Relaxed structures: Te2I

Shear strain was applied to Te2I between [001] and [010]. The strain is the decrease of the right angle between them, in hundredths of a radian. Only the atoms relaxed in the strained cells.

Te2I (C2/m), relaxed in HSE06+D3 (VASP):
{"group": "C2/m", "cell": {"a": 14.865, "b": 4.131, "c": 8.584, "beta": 116.1}, "sites": [["I", "4i", 0.1882, 0, 0.6647], ["Te", "4i", 0.0507, 0, 0.1817], ["Te", "4i", 0.0671, 0.5, 0.7604]]}

Te2I (C2/m), +2.25% shear strain between [001] and [010], relaxed in HSE06+D3 (VASP):
{"group": "P-1", "cell": {"a": 4.132, "b": 7.7, "c": 8.587, "alpha": 114.69, "beta": 91.29, "gamma": 104.98}, "sites": [["I", "2i", 0.1737, 0.3768, 0.6648], ["Te", "2i", 0.0508, 0.1003, 0.1817], ["Te", "2i", 0.4393, 0.8648, 0.2395]]}

Te2I (C2/m), +2.25% shear strain between [001] and [010], relaxed in rev-vdW-DF2 (VASP):
{"group": "P-1", "cell": {"a": 4.172, "b": 7.511, "c": 8.374, "alpha": 106.54, "beta": 103.61, "gamma": 105.49}, "sites": [["I", "2i", 0.4793, 0.267, 0.668], ["Te", "2i", 0.1387, 0.085, 0.1922], ["Te", "2i", 0.198, 0.6186, 0.7651]]}

Te2I (C2/m), +2.25% shear strain between [001] and [010], relaxed in r2SCAN+D3(BJ) (VASP):
{"group": "P-1", "cell": {"a": 4.148, "b": 7.579, "c": 8.609, "alpha": 114.98, "beta": 91.29, "gamma": 105.29}, "sites": [["I", "2i", 0.1803, 0.3861, 0.6599], ["Te", "2i", 0.0518, 0.1042, 0.1841], ["Te", "2i", 0.4368, 0.861, 0.2389]]}

Te2I (C2/m), +4.5% shear strain between [001] and [010], relaxed in HSE06+D3 (VASP):
{"group": "P-1", "cell": {"a": 4.133, "b": 7.68, "c": 8.588, "alpha": 114.38, "beta": 92.58, "gamma": 104.44}, "sites": [["I", "2i", 0.1582, 0.3777, 0.6661], ["Te", "2i", 0.0523, 0.1, 0.1814], ["Te", "2i", 0.4461, 0.8642, 0.2393]]}

Te2I (C2/m), +4.5% shear strain between [001] and [010], relaxed in rev-vdW-DF2 (VASP):
{"group": "P-1", "cell": {"a": 4.172, "b": 7.489, "c": 8.346, "alpha": 107.03, "beta": 102.84, "gamma": 104.91}, "sites": [["I", "2i", 0.4917, 0.2666, 0.6682], ["Te", "2i", 0.1387, 0.0857, 0.1922], ["Te", "2i", 0.2036, 0.6178, 0.7652]]}

Te2I (C2/m), +4.5% shear strain between [001] and [010], relaxed in r2SCAN+D3(BJ) (VASP):
{"group": "P-1", "cell": {"a": 4.149, "b": 7.558, "c": 8.611, "alpha": 114.67, "beta": 92.58, "gamma": 104.74}, "sites": [["I", "2i", 0.1677, 0.387, 0.6606], ["Te", "2i", 0.0516, 0.1035, 0.184], ["Te", "2i", 0.4433, 0.8602, 0.2386]]}

Te2I (C2/m), +6.75% shear strain between [001] and [010], relaxed in HSE06+D3 (VASP):
{"group": "P-1", "cell": {"a": 4.134, "b": 7.66, "c": 8.591, "alpha": 114.07, "beta": 93.87, "gamma": 103.89}, "sites": [["I", "2i", 0.1432, 0.3802, 0.6679], ["Te", "2i", 0.0533, 0.0988, 0.1814], ["Te", "2i", 0.4525, 0.8622, 0.2387]]}

Te2I (C2/m), +6.75% shear strain between [001] and [010], relaxed in rev-vdW-DF2 (VASP):
{"group": "P-1", "cell": {"a": 4.174, "b": 7.468, "c": 8.318, "alpha": 107.52, "beta": 102.08, "gamma": 104.33}, "sites": [["I", "2i", 0.4958, 0.7339, 0.3315], ["Te", "2i", 0.139, 0.0867, 0.1921], ["Te", "2i", 0.2095, 0.6167, 0.7654]]}

Te2I (C2/m), +6.75% shear strain between [001] and [010], relaxed in r2SCAN+D3(BJ) (VASP):
{"group": "P-1", "cell": {"a": 4.151, "b": 7.538, "c": 8.613, "alpha": 114.36, "beta": 93.87, "gamma": 104.19}, "sites": [["I", "2i", 0.1547, 0.3888, 0.6619], ["Te", "2i", 0.0518, 0.1025, 0.184], ["Te", "2i", 0.45, 0.8588, 0.2384]]}
